CeOTe (F-43m)

This crystal was derived from CeOS (F-43m; itself made from CeO2 by substitution) by replacing S by Te.

We optimised the atoms and lattice with plane-wave PBEsol in VASP, keeping the symmetry. We then ran the hybrid HSE06 (our DFT code) and r2SCAN (GPAW) on the result. For comparison we relaxed it with the machine-learned potential SevenNet-0.

Computing times, on virtual CPUs of a shared Intel Xeon (Granite Rapids) server
Method | k-points | One run
PBEsol (VASP) | 8×8×8 | not given
r2SCAN (GPAW) | 8×8×8 | 1.7 min on 2 CPUs
HSE06 (our DFT code) | 5×5×5 | not given
SevenNet-0 | n/a | under 1 s on 1 CPU
One run is the wall time to compute the 3-atom cell from scratch, at fixed geometry with those k-points, plus any analysis of its bands, orbitals and charges, which differs between methods.

A machine-learned potential finds that this structure, once disturbed, distorts and gains at least 1061 meV per atom. The HSE06 k-mesh misses a band edge, which was reached by a step of 0.09 eV along the PBEsol bands. Spin-orbit coupling is left out of the properties listed below, though the crystal holds Te. In PBEsol, the valence edge lies off the points of symmetry and was only roughly located, which at times puts the hole mass 10% or more off.

{"space_group": "F-43m (No. 216)", "abc_angstrom": [6.627, 6.627, 6.627], "angles": [90, 90, 90], "sites": [["O", "4d", 0.25, 0.25, 0.75], ["Te", "4c", 0.25, 0.25, 0.25], ["Ce", "4a", 0, 0, 0]]}

Ce has 4 O at 2.87 and 4 Te at 2.87 Å.

At 0 K, PBEsol finds it unstable, with imaginary vibration at the zone centre (down to 130i cm⁻¹).

Property | Method and value
Band gap (eV) | PBEsol gives 0.76, HSE06 gives 1.49, r2SCAN gives 0.87
Formation energy (eV/atom) | PBEsol gives −1.185, SevenNet-0 gives −1.314
Volume per atom (Å³) | PBEsol gives 24.26, SevenNet-0 gives 25.13
Harmonic-mean hole mass (m_e) | PBEsol gives 1.22
Highest TO phonon at Γ (cm⁻¹) | PBEsol gives 187, SevenNet-0 gives 194

In PBEsol the gap is indirect; the valence edge is mainly O p, Ce f and Te p; the conduction edge is mainly Ce f. Local-orbital PBE in the program PySCF has no result, as it failed a test of convergence.